Relaxed structures from a DFT study of interstitial O in AlF3 (R-3c)

They can include metastable forms and reference structures, such as a clean host or a free molecule. Learned potentials proposed many of the starting structures, and made any amorphous part.

A periodic cell (Al38F114O, charge +1, atomic moments summing to 0.9 μB), relaxed in r2SCAN:
153
Lattice="0 0 -12.4844 7.326 9.8692 4.1615 12.21 -1.4099 -4.1615" pbc="T T T"
F 12.657 -0.01 -15.596
Al 12.194 1.438 -14.584
F 11.168 0.383 -13.553
F 6.307 0.344 -13.531
F 8.74 1.066 -13.522
F 13.635 1.059 -13.479
F 11.807 2.826 -13.523
Al 4.891 -0.001 -12.494
Al 9.755 0.003 -12.491
Al 12.221 4.239 -12.478
F 10.836 -1.049 -11.481
F 10.202 1.395 -11.454
F 8.338 3.135 -11.47
F 15.678 7.4 -11.451
F 3.444 -0.365 -11.413
F 8.348 -0.348 -11.436
F 5.275 1.4 -11.429
F 3.444 3.163 -11.435
F 13.248 3.17 -11.438
F 5.895 3.881 -11.44
F 10.789 3.874 -11.447
F 15.668 3.956 -11.407
F 12.655 5.645 -11.45
F 18.165 8.095 -11.407
Al 12.21 -1.407 -10.374
Al 4.879 2.829 -10.409
Al 9.767 2.79 -10.428
Al 12.217 7.045 -10.406
Al 17.084 7.035 -10.404
Al 14.658 2.914 -10.34
F 0.584 0 -9.364
O 1.93 0.001 -9.363
F 6.889 0.003 -9.362
F 11.794 0.008 -9.359
F 3.814 1.736 -9.364
F 8.747 1.732 -9.382
F 13.65 1.779 -9.363
F 6.286 2.467 -9.356
F 11.193 2.473 -9.367
F 9.309 4.184 -9.399
F 11.201 5.924 -9.418
F 6.312 5.971 -9.368
F 16.063 5.988 -9.359
F 8.767 6.681 -9.366
F 16.693 8.456 -9.365
F 4.444 4.218 -9.341
F 14.187 4.278 -9.327
F 13.632 6.733 -9.34
F 11.771 8.446 -9.346
Al 9.775 5.55 -8.386
Al 7.325 1.407 -8.327
Al 12.214 1.423 -8.318
Al 4.883 5.648 -8.32
Al 14.644 5.67 -8.291
Al 2.501 1.609 -8.17
F 10.305 6.93 -7.353
F 8.406 8.747 -7.354
F 8.333 0.34 -7.287
F 13.228 0.346 -7.291
F 3.442 0.369 -7.31
F 5.888 1.073 -7.284
F 10.785 1.071 -7.279
F 7.743 2.82 -7.296
F 12.649 2.822 -7.277
F 10.783 4.509 -7.319
F 5.895 4.577 -7.283
F 15.662 4.585 -7.271
F 8.358 5.29 -7.294
F 13.21 5.324 -7.259
F 5.32 7.056 -7.287
F 15.077 7.064 -7.262
F 13.219 8.806 -7.282
F 1.077 1.123 -7.212
F 2.981 2.942 -7.211
Al 9.828 8.264 -6.393
Al 7.328 4.225 -6.254
Al 4.892 0.009 -6.232
Al 9.764 0.005 -6.247
Al 12.207 4.228 -6.243
Al 14.649 8.469 -6.229
F 6.312 -0.337 -5.2
F 11.191 -0.339 -5.191
F 4.45 1.436 -5.22
F 9.343 1.415 -5.209
F 14.232 1.413 -5.199
F 6.309 3.168 -5.209
F 11.197 3.168 -5.202
F 8.756 3.893 -5.21
F 13.632 3.897 -5.191
F 6.919 5.635 -5.206
F 16.669 5.641 -5.192
F 11.763 5.654 -5.214
F 8.753 7.4 -5.247
F 13.609 7.406 -5.206
F 18.514 7.392 -5.212
F 6.286 8.072 -5.176
F 11.14 8.136 -5.197
F 16.073 8.121 -5.188
F 3.874 3.956 -5.146
Al 4.887 2.838 -4.155
Al 9.76 2.826 -4.171
Al 14.653 2.828 -4.166
Al 12.204 7.043 -4.151
Al 17.089 7.049 -4.152
Al 7.313 7.02 -4.142
F 2.865 0.001 -3.12
F 7.746 0.003 -3.123
F 5.892 1.75 -3.133
F 10.781 1.755 -3.142
F 3.46 2.482 -3.116
F 8.336 2.481 -3.125
F 13.231 2.475 -3.112
F 5.318 4.234 -3.104
F 10.188 4.23 -3.122
F 15.07 4.232 -3.12
F 8.352 5.985 -3.129
F 13.218 5.986 -3.121
F 5.902 6.708 -3.097
F 10.773 6.712 -3.122
F 15.66 6.712 -3.115
F 7.774 8.469 -3.131
F 12.601 8.474 -3.133
F 17.519 8.461 -3.119
Al 2.445 1.418 -2.088
Al 7.32 1.414 -2.091
Al 4.88 5.64 -2.066
Al 9.776 5.633 -2.071
Al 14.653 5.643 -2.078
F 1.428 0.347 -1.05
F 11.189 8.819 -1.053
F 3.859 1.059 -1.025
F 6.893 2.819 -1.049
F 3.872 4.567 -1.036
F 8.754 4.569 -1.047
F 13.647 4.569 -1.042
F 6.312 5.301 -1.028
F 11.206 5.299 -1.037
F 16.086 5.297 -1.043
F 9.354 7.049 -1.041
F 14.231 7.053 -1.038
F 16.082 8.806 -1.042
F 8.754 9.522 -1.03
Al 7.326 4.221 -0.006
Al 9.773 8.454 0.007
Al 14.653 8.463 -0.001
F 7.751 5.624 1.041
F 5.901 7.39 1.037
F 10.793 7.393 1.035
F 8.346 8.107 1.047
F 13.227 8.123 1.049
Al 7.329 7.033 2.075
F 6.911 8.448 3.117
Al 7.326 9.865 4.131

A periodic cell (Al16F48O, charge -1, atomic moments summing to 0.9 μB), relaxed in r2SCAN:
65
Lattice="-4.884 -8.4593 0 -9.768 0 0 -4.884 -2.8198 -8.323" pbc="T T T"
F -13.629 -7.676 -7.508
F -11.208 -3.425 -7.467
F -9.295 -9.898 -7.281
F -11.149 -8.171 -7.308
F -16.096 -8.135 -7.257
F -8.737 -7.408 -7.302
F -6.882 -5.655 -7.319
F -13.641 -3.911 -7.286
F -8.732 -3.918 -7.296
F -6.326 -3.154 -7.349
F -14.45 -10.018 -7.083
F -11.96 -5.803 -7.147
Al -9.73 -8.483 -6.25
Al -7.288 -4.247 -6.26
Al -14.624 -8.445 -6.24
Al -12.208 -4.277 -6.237
F -14.736 -6.873 -5.495
F -5.759 -4.529 -5.409
F -12.386 -2.693 -5.409
F -13.158 -8.837 -5.252
F -8.322 -5.341 -5.262
F -10.724 -4.609 -5.255
F -10.736 -9.558 -5.215
F -8.312 -8.783 -5.176
F -10.174 -7.077 -5.22
F -7.696 -2.842 -5.207
F -15.62 -9.242 -4.973
F -13.184 -5.073 -5.019
Al -9.724 -5.669 -4.174
Al -12.188 -1.437 -4.158
Al -7.288 -1.424 -4.171
Al -5.01 -5.6 -4.127
O -6.294 -6.637 -3.482
F -3.892 -2.017 -3.352
F -6.738 -4.71 -3.279
F -11.758 -8.452 -3.154
F -13.584 -6.729 -3.175
F -11.151 -2.558 -3.18
F -8.824 -6.766 -3.081
F -11.175 -5.971 -3.133
F -9.339 -4.253 -3.149
F -6.283 -2.391 -3.065
F -8.733 -1.768 -3.147
F -4.417 -4.355 -2.945
F -7.168 -8.77 -2.808
Al -7.304 -7.105 -2.118
Al -12.203 -7.047 -2.118
Al -9.73 -2.858 -2.106
Al -4.846 -2.862 -2.1
F -7.56 -5.623 -1.154
F -5.081 -1.328 -1.195
F -13.197 -8.141 -1.065
F -5.843 -7.425 -1.051
F -8.302 -3.186 -1.056
F -3.38 -3.149 -1.062
F -10.148 -1.452 -1.064
F -10.79 -7.396 -1.027
F -12.61 -5.653 -1.043
F -10.735 -3.926 -1.048
F -5.821 -3.73 -0.881
F -8.319 -7.912 -0.845
Al -7.291 -4.287 -0.037
Al -12.18 -4.245 -0.015
Al -9.745 -0.024 -0.02
Al -4.876 -0.019 0

A periodic cell (Al16F48O, charge +2, net moment 2 μB), relaxed in HSE06:
65
Lattice="-4.884 -8.4593 0 -9.768 0 0 -4.884 -2.8198 -8.323" pbc="T T T"
Al -14.659 -11.276 -8.319
Al -9.77 -11.192 -8.272
Al -12.194 -7.042 -8.298
F -11.178 -8.213 -7.412
F -14.24 -9.87 -7.293
F -9.207 -9.869 -7.293
F -16.058 -8.094 -7.319
F -13.612 -7.417 -7.309
F -8.75 -7.397 -7.266
F -11.767 -5.656 -7.269
F -6.884 -5.623 -7.317
F -13.634 -3.882 -7.321
F -8.729 -3.862 -7.277
F -11.176 -3.185 -7.269
F -6.294 -3.065 -7.176
Al -14.659 -8.463 -6.267
Al -9.77 -8.546 -6.315
Al -12.205 -4.219 -6.263
Al -7.312 -4.236 -6.287
F -10.806 -9.618 -5.272
F -10.407 -7.21 -5.334
F -15.689 -9.501 -5.225
F -13.241 -8.837 -5.216
F -8.397 -8.795 -5.167
F -15.034 -7.047 -5.224
F -8.396 -5.367 -5.237
F -13.2 -5.279 -5.23
F -10.744 -4.616 -5.159
F -5.938 -4.607 -5.187
F -12.597 -2.833 -5.201
F -7.785 -2.912 -5.068
Al -9.871 -5.937 -4.38
Al -17.092 -9.871 -4.192
Al -12.211 -9.812 -4.184
Al -14.598 -5.645 -4.206
F -11.77 -8.425 -3.161
F -8.757 -6.727 -3.22
F -6.322 -6.031 -3.163
F -11.095 -2.496 -3.152
F -6.886 -8.493 -3.102
F -13.598 -6.674 -3.146
F -11.095 -5.962 -3.112
F -8.899 -4.233 -3.129
O -7.607 -4.231 -3.127
F -4.52 -4.23 -3.131
F -6.316 -2.428 -3.105
F -3.83 -1.783 -3.118
F -8.755 -1.736 -3.043
Al -7.328 -7.108 -2.08
Al -12.208 -7.047 -2.072
Al -4.83 -2.813 -2.058
Al -9.871 -2.521 -1.884
F -7.785 -5.546 -1.196
F -13.281 -8.123 -1.095
F -12.596 -5.626 -1.063
F -5.939 -3.852 -1.077
F -10.743 -3.842 -1.103
F -8.356 -8.081 -1.045
F -10.805 -7.417 -1.038
F -5.923 -7.298 -0.993
F -3.433 -3.18 -1.034
F -8.397 -3.092 -1.023
F -5.266 -1.41 -1.042
F -10.407 -1.247 -0.931
Al -12.205 -4.239 0

A periodic cell (Al16F48O, charge +1, net moment 1 μB), relaxed in HSE06:
65
Lattice="-4.884 -8.4593 0 -9.768 0 0 -4.884 -2.8198 -8.323" pbc="T T T"
F -11.162 -8.172 -7.352
F -11.63 -5.755 -7.352
F -13.539 -3.943 -7.366
F -14.239 -9.873 -7.277
F -9.288 -9.891 -7.252
F -16.042 -8.1 -7.29
F -8.719 -7.414 -7.27
F -6.903 -5.644 -7.284
F -8.715 -3.861 -7.295
F -13.583 -7.387 -7.25
F -11.174 -3.197 -7.238
F -6.225 -3.203 -7.245
Al -12.127 -4.436 -6.395
Al -9.763 -8.437 -6.262
Al -14.634 -8.456 -6.248
Al -7.314 -4.241 -6.244
F -13.221 -5.296 -5.269
F -15.723 -9.537 -5.222
F -10.802 -9.46 -5.226
F -13.254 -8.831 -5.181
F -15.063 -7.077 -5.171
F -10.178 -7.024 -5.233
F -8.369 -5.271 -5.222
F -10.839 -4.564 -5.181
F -5.919 -4.641 -5.176
O -12.751 -2.821 -5.201
F -7.684 -2.821 -5.201
F -4.274 -2.822 -5.202
F -8.338 -8.804 -5.133
Al -12.198 -9.86 -4.158
Al -9.75 -5.645 -4.155
Al -14.647 -5.665 -4.141
Al -7.243 -9.667 -4.008
F -8.699 -6.715 -3.154
F -4.404 -4.211 -3.151
F -11.174 -2.447 -3.165
F -6.225 -2.439 -3.158
F -11.786 -8.458 -3.119
F -13.601 -6.686 -3.134
F -11.158 -6.001 -3.113
F -6.278 -5.93 -3.051
F -9.355 -4.229 -3.125
F -8.717 -1.781 -3.109
F -6.746 -8.348 -3.049
F -3.772 -1.699 -3.037
Al -12.186 -7.051 -2.079
Al -9.74 -2.822 -2.075
Al -4.863 -2.827 -2.059
Al -7.309 -6.991 -2.034
F -13.226 -8.098 -1.057
F -8.327 -8.112 -1.063
F -10.776 -3.862 -1.057
F -5.908 -3.942 -1.122
F -10.178 -1.389 -1.07
F -10.777 -7.42 -1.023
F -5.908 -7.34 -0.957
F -12.589 -5.64 -1.041
F -7.834 -5.64 -1.041
F -8.326 -3.169 -1.017
F -3.458 -3.184 -1.023
F -5.293 -1.432 -1.01
Al -14.63 -8.455 -0.022
Al -9.74 -8.46 -0.004
Al -7.309 -4.29 -0.045
Al -12.186 -4.232 -0.001

A periodic cell (Al16F48O), relaxed in HSE06:
65
Lattice="-4.884 -8.4593 0 -9.768 0 0 -4.884 -2.8198 -8.323" pbc="T T T"
F -13.562 -3.929 -7.38
F -14.221 -9.872 -7.283
F -9.319 -9.846 -7.311
F -16.05 -8.109 -7.288
F -11.159 -8.117 -7.317
F -13.605 -7.406 -7.267
F -8.72 -7.393 -7.273
F -11.737 -5.678 -7.291
F -6.889 -5.642 -7.289
F -8.704 -3.87 -7.3
F -11.148 -3.195 -7.272
F -6.245 -3.192 -7.252
Al -12.184 -4.287 -6.282
Al -14.637 -8.466 -6.24
Al -9.746 -8.447 -6.25
Al -7.305 -4.238 -6.242
F -15.67 -9.53 -5.212
F -10.819 -9.451 -5.23
F -13.236 -8.819 -5.182
F -8.342 -8.769 -5.162
F -15.057 -7.073 -5.184
F -10.173 -7.028 -5.218
F -13.228 -5.335 -5.245
F -8.352 -5.283 -5.223
F -5.935 -4.653 -5.173
F -10.785 -4.572 -5.192
O -12.636 -2.823 -5.198
F -7.701 -2.821 -5.202
F -4.272 -2.824 -5.207
Al -12.191 -9.864 -4.161
Al -14.629 -5.655 -4.153
Al -9.752 -5.636 -4.163
Al -7.301 -9.814 -4.12
F -11.775 -8.459 -3.116
F -6.854 -8.425 -3.111
F -13.603 -6.708 -3.13
F -8.721 -6.695 -3.135
F -11.167 -5.99 -3.115
F -6.273 -5.986 -3.084
F -4.437 -4.253 -3.094
F -9.338 -4.228 -3.122
F -6.25 -2.452 -3.147
F -11.151 -2.446 -3.127
F -8.708 -1.77 -3.105
F -3.799 -1.712 -3.026
Al -12.185 -7.048 -2.081
Al -7.308 -7.037 -2.069
Al -9.744 -2.818 -2.078
Al -4.854 -2.822 -2.077
F -13.215 -8.101 -1.061
F -8.331 -8.108 -1.053
F -5.898 -3.884 -1.068
F -10.168 -1.402 -1.051
F -10.769 -7.406 -1.032
F -5.9 -7.399 -1.01
F -12.596 -5.641 -1.039
F -7.747 -5.641 -1.039
F -10.768 -3.875 -1.047
F -8.331 -3.174 -1.027
F -3.447 -3.178 -1.021
F -5.284 -1.421 -1.026
Al -14.62 -8.459 -0.003
Al -12.186 -4.232 0
Al -7.308 -4.245 -0.01
Al -4.86 -0.004 -0.002

A periodic cell (Al16F48O, charge -1, net moment 1 μB), relaxed in HSE06:
65
Lattice="-4.884 -8.4593 0 -9.768 0 0 -4.884 -2.8198 -8.323" pbc="T T T"
Al -12.176 -7.041 -8.321
Al -14.611 -2.826 -8.289
F -13.579 -3.943 -7.38
F -11.152 -3.223 -7.352
F -14.229 -9.878 -7.276
F -9.332 -9.823 -7.339
F -16.049 -8.105 -7.285
F -11.138 -8.089 -7.317
F -13.605 -7.428 -7.288
F -8.717 -7.39 -7.279
F -11.791 -5.651 -7.276
F -6.895 -5.637 -7.308
F -8.708 -3.875 -7.296
F -6.284 -3.192 -7.284
Al -14.633 -8.464 -6.229
Al -9.73 -8.468 -6.237
Al -12.215 -4.199 -6.219
Al -7.301 -4.236 -6.241
F -15.615 -9.46 -5.156
F -10.874 -9.369 -5.23
F -13.226 -8.809 -5.179
F -8.331 -8.749 -5.177
F -15.026 -7.057 -5.197
F -10.145 -7.042 -5.208
F -13.212 -5.352 -5.223
F -8.342 -5.293 -5.225
F -5.987 -4.733 -5.175
F -10.731 -4.639 -5.247
O -12.435 -2.819 -5.204
F -7.7 -2.821 -5.203
F -4.58 -2.822 -5.196
Al -12.185 -9.867 -4.163
Al -14.612 -5.633 -4.165
Al -9.75 -5.639 -4.175
Al -12.216 -1.442 -4.183
F -11.784 -8.466 -3.095
F -6.903 -8.452 -3.127
F -13.603 -6.715 -3.123
F -8.722 -6.674 -3.116
F -11.168 -5.995 -3.12
F -6.255 -6.013 -3.087
F -4.447 -4.28 -3.06
F -9.348 -4.225 -3.128
F -6.286 -2.452 -3.119
F -11.152 -2.418 -3.051
F -8.709 -1.768 -3.108
F -3.809 -1.7 -3.018
Al -7.292 -7.061 -2.084
Al -12.186 -7.049 -2.079
Al -9.747 -2.814 -2.075
Al -4.844 -2.815 -2.114
F -5.887 -3.85 -1.054
F -5.259 -1.414 -1.051
F -13.206 -8.096 -1.046
F -8.323 -8.094 -1.035
F -10.751 -7.388 -1.049
F -5.885 -7.43 -1.026
F -12.589 -5.64 -1.04
F -7.697 -5.642 -1.04
F -10.751 -3.891 -1.031
F -8.326 -3.188 -1.044
F -3.44 -3.184 -1.03
F -10.14 -1.407 -1.029
Al -12.186 -4.232 -0.001
Al -4.863 -0.009 -0.006

A periodic cell (Al16F48O, charge -2), relaxed in HSE06:
65
Lattice="-4.884 -8.4593 0 -9.768 0 0 -4.884 -2.8198 -8.323" pbc="T T T"
Al -14.606 -11.252 -8.306
Al -17.05 -7.021 -8.281
Al -12.136 -6.993 -8.276
Al -14.599 -2.847 -8.248
F -11.937 -5.397 -7.581
F -9.477 -9.752 -7.386
F -14.18 -9.817 -7.284
F -16.021 -8.1 -7.253
F -8.703 -7.377 -7.253
F -6.795 -5.62 -7.328
F -8.698 -3.851 -7.339
F -6.284 -3.212 -7.255
F -11.148 -3.103 -7.302
F -13.588 -7.353 -7.248
F -11.129 -7.884 -7.085
F -13.55 -3.7 -7.145
Al -14.596 -8.434 -6.213
Al -9.686 -8.448 -6.159
Al -11.93 -4.267 -6.08
Al -7.378 -4.319 -6.143
F -11.03 -5.814 -5.585
F -8.162 -9.008 -5.415
F -10.744 -9.612 -5.228
F -13.156 -8.763 -5.189
F -15.018 -7.028 -5.174
O -8.287 -5.393 -5.227
F -13.246 -5.226 -5.196
F -5.833 -4.513 -5.161
F -7.716 -2.768 -5.211
F -15.558 -9.507 -5.143
F -10.528 -3.782 -5.057
F -12.65 -2.864 -5.068
F -9.798 -7.472 -4.735
Al -9.702 -5.592 -4.324
Al -4.857 -5.587 -4.154
Al -12.155 -1.434 -4.168
Al -7.284 -1.42 -4.165
F -6.994 -8.377 -3.228
F -11.78 -8.465 -3.107
F -13.591 -6.664 -3.114
F -11.161 -5.953 -3.119
F -9.381 -4.224 -3.074
F -4.413 -4.198 -3.076
F -6.277 -2.468 -3.091
F -8.711 -1.747 -3.107
F -3.855 -1.705 -3.113
F -6.219 -5.96 -3.045
F -11.189 -2.326 -2.962
F -8.73 -6.507 -2.864
Al -12.149 -7.009 -2.091
Al -7.294 -7.024 -2.065
Al -9.718 -2.853 -2.079
Al -4.835 -2.786 -2.063
F -5.859 -7.575 -1.122
F -8.281 -3.326 -1.14
F -5.264 -1.377 -1.051
F -13.18 -8.055 -1.025
F -8.296 -8.117 -1.028
F -10.731 -7.371 -1.041
F -12.577 -5.611 -1.012
F -10.755 -3.895 -1.024
F -5.806 -3.869 -1.004
F -3.412 -3.135 -1.02
F -9.985 -1.495 -0.931
F -7.498 -5.71 -0.83

A periodic cell (Al16F48O, charge +2, net moment 2 μB), relaxed in DD-RSH-CAM:
65
Lattice="-4.884 -8.4593 0 -9.768 0 0 -4.884 -2.8198 -8.323" pbc="T T T"
Al -14.677 -11.271 -8.321
Al -9.773 -11.196 -8.27
Al -12.225 -7.057 -8.295
Al -7.34 -7.058 -8.322
F -11.097 -8.099 -7.438
F -13.566 -3.796 -7.351
F -14.419 -9.871 -7.29
F -9.304 -9.87 -7.292
F -16.002 -7.955 -7.308
F -13.555 -7.554 -7.296
F -7.026 -5.595 -7.347
F -8.67 -3.728 -7.295
F -11.117 -3.328 -7.28
F -8.684 -7.483 -7.236
F -11.913 -5.686 -7.236
F -6.212 -3.181 -7.148
Al -14.677 -8.467 -6.265
Al -9.773 -8.542 -6.316
Al -12.224 -4.221 -6.264
Al -7.341 -4.222 -6.291
F -10.891 -9.514 -5.318
F -10.31 -7.204 -5.33
F -8.521 -5.249 -5.277
F -15.776 -9.368 -5.213
F -13.337 -8.962 -5.209
F -14.897 -7.051 -5.227
F -13.321 -5.127 -5.226
F -6.073 -4.76 -5.155
F -12.489 -2.805 -5.24
F -8.475 -8.889 -5.141
F -10.861 -4.704 -5.129
F -7.669 -2.897 -5.084
Al -9.882 -5.925 -4.375
Al -17.103 -9.875 -4.192
Al -12.219 -9.808 -4.201
Al -14.617 -5.668 -4.194
F -11.918 -8.396 -3.199
F -8.698 -6.592 -3.242
F -11.037 -2.418 -3.18
F -7.036 -8.525 -3.06
F -13.518 -6.531 -3.147
F -6.235 -6.203 -3.142
F -11.037 -6.042 -3.084
F -8.362 -4.227 -3.137
O -7.163 -4.231 -3.127
F -4.724 -4.231 -3.129
F -6.236 -2.261 -3.123
F -3.752 -1.931 -3.12
F -8.7 -1.865 -3.022
Al -7.334 -7.11 -2.062
Al -12.219 -7.044 -2.072
Al -4.849 -2.791 -2.068
Al -9.882 -2.534 -1.888
F -7.666 -5.559 -1.184
F -13.359 -8.028 -1.121
F -8.453 -7.952 -1.052
F -10.86 -3.755 -1.133
F -6.07 -3.696 -1.103
F -10.894 -7.547 -1.046
F -12.491 -5.651 -1.026
F -3.552 -3.327 -1.035
F -8.52 -3.21 -0.989
F -5.13 -1.403 -1.043
F -6.008 -7.404 -0.943
F -10.31 -1.254 -0.934

A periodic cell (Al16F48O, charge +1, net moment 1 μB), relaxed in DD-RSH-CAM:
65
Lattice="-4.884 -8.4593 0 -9.768 0 0 -4.884 -2.8198 -8.323" pbc="T T T"
F -11.085 -8.078 -7.368
F -11.733 -5.754 -7.362
F -13.474 -3.854 -7.384
F -14.363 -9.867 -7.289
F -15.966 -7.979 -7.29
F -8.645 -7.533 -7.267
F -7.037 -5.641 -7.281
F -8.64 -3.74 -7.294
F -6.157 -3.314 -7.251
F -9.385 -9.902 -7.236
F -13.511 -7.495 -7.229
F -11.107 -3.296 -7.215
Al -12.143 -4.442 -6.395
Al -9.755 -8.44 -6.259
Al -14.634 -8.463 -6.244
Al -7.302 -4.235 -6.243
F -10.063 -7.005 -5.258
F -13.278 -5.228 -5.294
F -15.796 -9.451 -5.236
F -10.849 -9.355 -5.221
F -13.321 -8.96 -5.178
F -8.437 -5.141 -5.226
F -5.965 -4.746 -5.182
F -10.913 -4.65 -5.165
O -12.781 -2.821 -5.201
F -7.541 -2.821 -5.202
F -4.279 -2.821 -5.201
F -8.395 -8.873 -5.109
F -14.946 -7.096 -5.146
Al -12.186 -9.867 -4.159
Al -9.749 -5.639 -4.159
Al -14.639 -5.661 -4.144
Al -7.26 -9.659 -4.007
F -8.626 -6.607 -3.175
F -4.501 -4.2 -3.166
F -11.107 -2.347 -3.188
F -6.157 -2.329 -3.151
F -11.921 -8.462 -3.121
F -13.528 -6.569 -3.136
F -11.081 -6.123 -3.113
F -9.478 -4.236 -3.113
F -8.64 -1.903 -3.109
F -6.849 -8.349 -3.04
F -6.202 -6.024 -3.036
F -3.708 -1.788 -3.02
Al -12.182 -7.05 -2.08
Al -9.741 -2.82 -2.078
Al -4.861 -2.829 -2.061
Al -7.309 -6.988 -2.035
F -13.298 -7.98 -1.064
F -8.402 -8.014 -1.081
F -5.976 -3.846 -1.138
F -10.851 -3.733 -1.06
F -10.06 -1.371 -1.095
F -10.851 -7.549 -1.02
F -12.448 -5.641 -1.04
F -7.729 -5.64 -1.041
F -8.402 -3.267 -0.998
F -3.529 -3.301 -1.017
F -5.176 -1.451 -0.986
F -5.977 -7.435 -0.941
Al -14.629 -8.453 -0.019
Al -7.309 -4.294 -0.045
Al -12.182 -4.232 0
Al -4.857 -0.003 -0.002

A periodic cell (Al16F48O), relaxed in DD-RSH-CAM:
65
Lattice="-4.884 -8.4593 0 -9.768 0 0 -4.884 -2.8198 -8.323" pbc="T T T"
Al -17.067 -7.051 -8.321
Al -9.746 -2.824 -8.321
F -13.501 -3.822 -7.388
F -14.35 -9.87 -7.286
F -9.44 -9.863 -7.294
F -15.979 -7.994 -7.291
F -11.09 -8.013 -7.316
F -13.532 -7.521 -7.257
F -8.649 -7.516 -7.273
F -11.854 -5.675 -7.295
F -7.02 -5.644 -7.28
F -8.636 -3.75 -7.297
F -6.182 -3.3 -7.26
F -11.084 -3.291 -7.247
Al -12.191 -4.287 -6.282
Al -14.636 -8.468 -6.238
Al -9.743 -8.448 -6.246
Al -7.298 -4.233 -6.244
F -13.286 -5.244 -5.254
F -15.743 -9.438 -5.229
F -10.855 -9.365 -5.221
F -13.297 -8.944 -5.183
F -14.94 -7.084 -5.174
F -10.054 -7.019 -5.227
F -8.413 -5.158 -5.221
F -10.861 -4.665 -5.172
F -5.974 -4.737 -5.18
O -12.637 -2.822 -5.2
F -7.557 -2.821 -5.201
F -4.231 -2.82 -5.204
F -8.402 -8.857 -5.149
Al -14.627 -5.653 -4.159
Al -9.752 -5.634 -4.165
Al -7.298 -1.408 -4.159
Al -7.307 -9.815 -4.121
F -11.085 -2.352 -3.155
F -11.903 -8.458 -3.122
F -6.972 -8.427 -3.108
F -13.531 -6.583 -3.131
F -8.646 -6.58 -3.146
F -11.094 -6.109 -3.111
F -6.205 -6.088 -3.086
F -9.466 -4.232 -3.117
F -4.556 -4.238 -3.111
F -6.183 -2.341 -3.141
F -8.637 -1.892 -3.106
F -3.737 -1.818 -3.016
Al -12.184 -7.05 -2.082
Al -7.305 -7.037 -2.072
Al -9.746 -2.818 -2.082
Al -4.856 -2.82 -2.07
F -13.288 -7.984 -1.067
F -8.405 -7.994 -1.062
F -10.843 -3.759 -1.055
F -5.964 -3.78 -1.073
F -10.047 -1.396 -1.071
F -10.844 -7.526 -1.025
F -5.965 -7.503 -1.006
F -12.461 -5.64 -1.04
F -7.612 -5.64 -1.041
F -8.403 -3.287 -1.02
F -3.519 -3.299 -1.016
F -5.164 -1.426 -1.009
Al -14.624 -8.461 -0.01
Al -7.306 -4.244 -0.007

A periodic cell (Al16F48O, charge -1, net moment 1 μB), relaxed in DD-RSH-CAM:
65
Lattice="-4.884 -8.4593 0 -9.768 0 0 -4.884 -2.8198 -8.323" pbc="T T T"
Al -17.068 -7.051 -8.32
Al -12.18 -7.043 -8.316
Al -14.617 -2.826 -8.309
Al -9.749 -2.83 -8.32
F -13.515 -3.823 -7.396
F -14.372 -9.88 -7.268
F -9.462 -9.837 -7.336
F -15.98 -7.99 -7.286
F -11.078 -7.982 -7.304
F -13.536 -7.547 -7.28
F -8.648 -7.516 -7.279
F -11.922 -5.655 -7.279
F -7.025 -5.639 -7.293
F -8.637 -3.754 -7.29
F -11.086 -3.335 -7.33
F -6.213 -3.301 -7.288
Al -14.635 -8.463 -6.224
Al -9.732 -8.475 -6.236
Al -12.226 -4.204 -6.224
Al -7.288 -4.229 -6.241
F -15.702 -9.347 -5.169
F -10.895 -9.309 -5.22
F -13.284 -8.939 -5.183
F -8.39 -8.846 -5.176
F -14.9 -7.055 -5.195
F -10.015 -7.044 -5.21
F -13.271 -5.254 -5.223
F -8.399 -5.163 -5.219
F -10.818 -4.752 -5.235
F -6.011 -4.792 -5.183
O -12.369 -2.819 -5.204
F -7.559 -2.821 -5.202
F -4.524 -2.821 -5.198
Al -14.615 -5.627 -4.167
Al -9.751 -5.638 -4.179
Al -12.226 -1.438 -4.179
Al -7.289 -1.413 -4.163
F -11.908 -8.464 -3.108
F -7.038 -8.447 -3.124
F -13.534 -6.588 -3.123
F -8.653 -6.557 -3.124
F -11.098 -6.114 -3.119
F -6.196 -6.119 -3.101
F -4.577 -4.267 -3.065
F -9.489 -4.223 -3.134
F -11.085 -2.308 -3.075
F -6.211 -2.341 -3.116
F -8.637 -1.891 -3.114
F -3.745 -1.82 -3.005
Al -12.185 -7.051 -2.083
Al -7.296 -7.058 -2.087
Al -9.749 -2.812 -2.083
Al -4.849 -2.816 -2.094
F -13.276 -7.98 -1.056
F -8.398 -7.976 -1.038
F -10.827 -7.51 -1.041
F -5.953 -7.535 -1.032
F -12.456 -5.64 -1.041
F -7.561 -5.64 -1.041
F -10.828 -3.771 -1.04
F -5.953 -3.745 -1.047
F -8.399 -3.306 -1.042
F -3.51 -3.301 -1.021
F -10.018 -1.407 -1.047
F -5.135 -1.413 -1.036
